Relaxed structures: BaCdOSe

In BaCdOSe, every Ba atom was replaced by Ca or Sr. Each began in the structure of BaCdOSe, and the atoms and the lattice relaxed within its symmetry.

BaCdOSe (P63mc), relaxed in r2SCAN+rVV10 (our DFT code):
{"group": "P6_3mc", "cell": {"a": 4.292, "c": 12.53}, "sites": [["Ba", "2b", "1/3", "2/3", 0.001], ["Cd", "2a", 0, 0, 0.2246], ["O", "2a", 0, 0, 0.0554], ["Se", "2b", "1/3", "2/3", 0.3042]]}

BaCdOSe (P63mc), relaxed in MS1 (VASP):
{"group": "P6_3mc", "cell": {"a": 4.312, "c": 12.824}, "sites": [["Ba", "2b", "1/3", "2/3", 0.0033], ["Cd", "2a", 0, 0, 0.2238], ["O", "2a", 0, 0, 0.0558], ["Se", "2b", "1/3", "2/3", 0.3023]]}

BaCdOSe (P63mc), relaxed in PBEsol+D3 (SIESTA):
{"group": "P6_3mc", "cell": {"a": 4.25, "c": 12.519}, "sites": [["Ba", "2b", "1/3", "2/3", 0.0006], ["Cd", "2a", 0, 0, 0.2232], ["O", "2a", 0, 0, 0.054], ["Se", "2b", "1/3", "2/3", 0.3073]]}

CaCdOSe (P63mc), relaxed in PBEsol (our DFT code):
{"group": "P6_3mc", "cell": {"a": 3.907, "c": 12.401}, "sites": [["Ca", "2b", "1/3", "2/3", 0.9967], ["Cd", "2a", 0, 0, 0.2178], ["O", "2a", 0, 0, 0.0469], ["Se", "2b", "1/3", "2/3", 0.3238]]}

CaCdOSe (P63mc), relaxed in r2SCAN+rVV10 (our DFT code):
{"group": "P6_3mc", "cell": {"a": 3.917, "c": 12.46}, "sites": [["Ca", "2b", "1/3", "2/3", 0.9955], ["Cd", "2a", 0, 0, 0.2177], ["O", "2a", 0, 0, 0.0476], ["Se", "2b", "1/3", "2/3", 0.3244]]}

CaCdOSe (P63mc), relaxed in MS1 (VASP):
{"group": "P6_3mc", "cell": {"a": 3.967, "c": 12.615}, "sites": [["Ca", "2b", "1/3", "2/3", 0.9961], ["Cd", "2a", 0, 0, 0.2183], ["O", "2a", 0, 0, 0.0484], ["Se", "2b", "1/3", "2/3", 0.3224]]}

CaCdOSe (P63mc), relaxed in PBEsol+D3 (SIESTA):
{"group": "P6_3mc", "cell": {"a": 3.888, "c": 12.433}, "sites": [["Ca", "2b", "1/3", "2/3", 0.9959], ["Cd", "2a", 0, 0, 0.2167], ["O", "2a", 0, 0, 0.0461], ["Se", "2b", "1/3", "2/3", 0.3265]]}

SrCdOSe (P63mc), relaxed in PBEsol (our DFT code):
{"group": "P6_3mc", "cell": {"a": 4.093, "c": 12.393}, "sites": [["Cd", "2a", 0, 0, 0.2213], ["O", "2a", 0, 0, 0.0506], ["Se", "2b", "1/3", "2/3", 0.3145], ["Sr", "2b", "1/3", "2/3", 0.9988]]}

SrCdOSe (P63mc), relaxed in r2SCAN+rVV10 (our DFT code):
{"group": "P6_3mc", "cell": {"a": 4.111, "c": 12.43}, "sites": [["Cd", "2a", 0, 0, 0.2213], ["O", "2a", 0, 0, 0.0511], ["Se", "2b", "1/3", "2/3", 0.3147], ["Sr", "2b", "1/3", "2/3", 0.9981]]}

SrCdOSe (P63mc), relaxed in MS1 (VASP):
{"group": "P6_3mc", "cell": {"a": 4.15, "c": 12.651}, "sites": [["Cd", "2a", 0, 0, 0.2214], ["O", "2a", 0, 0, 0.0518], ["Se", "2b", "1/3", "2/3", 0.3127], ["Sr", "2b", "1/3", "2/3", 0.9993]]}

SrCdOSe (P63mc), relaxed in PBEsol+D3 (SIESTA):
{"group": "P6_3mc", "cell": {"a": 4.068, "c": 12.473}, "sites": [["Cd", "2a", 0, 0, 0.2198], ["O", "2a", 0, 0, 0.0502], ["Se", "2b", "1/3", "2/3", 0.3176], ["Sr", "2b", "1/3", "2/3", 0.9975]]}

SrCdOSe (P63mc), held on the lattice of BaCdOSe, relaxed in r2SCAN (our DFT code):
{"group": "P6_3mc", "cell": {"a": 4.308, "c": 12.672}, "sites": [["Cd", "2a", 0, 0, 0.2218], ["O", "2a", 0, 0, 0.0522], ["Se", "2b", "1/3", "2/3", 0.307], ["Sr", "2b", "1/3", "2/3", 0.0042]]}

SrCdOSe (P63mc), held on the lattice of BaCdOSe, relaxed in PBEsol (our DFT code):
{"group": "P6_3mc", "cell": {"a": 4.266, "c": 12.482}, "sites": [["Cd", "2a", 0, 0, 0.2222], ["O", "2a", 0, 0, 0.0507], ["Se", "2b", "1/3", "2/3", 0.3075], ["Sr", "2b", "1/3", "2/3", 0.0048]]}

SrCdOSe (P63mc), held on the lattice of BaCdOSe, relaxed in r2SCAN+rVV10 (our DFT code):
{"group": "P6_3mc", "cell": {"a": 4.292, "c": 12.531}, "sites": [["Cd", "2a", 0, 0, 0.2223], ["O", "2a", 0, 0, 0.0513], ["Se", "2b", "1/3", "2/3", 0.3084], ["Sr", "2b", "1/3", "2/3", 0.0033]]}

SrCdOSe (P63mc), held on the lattice of BaCdOSe, relaxed in MS1 (VASP):
{"group": "P6_3mc", "cell": {"a": 4.312, "c": 12.824}, "sites": [["Cd", "2a", 0, 0, 0.2219], ["O", "2a", 0, 0, 0.0523], ["Se", "2b", "1/3", "2/3", 0.3059], ["Sr", "2b", "1/3", "2/3", 0.0051]]}

SrCdOSe (P63mc), held on the lattice of BaCdOSe, relaxed in PBEsol+D3 (SIESTA):
{"group": "P6_3mc", "cell": {"a": 4.25, "c": 12.519}, "sites": [["Cd", "2a", 0, 0, 0.2211], ["O", "2a", 0, 0, 0.0498], ["Se", "2b", "1/3", "2/3", 0.3113], ["Sr", "2b", "1/3", "2/3", 0.003]]}
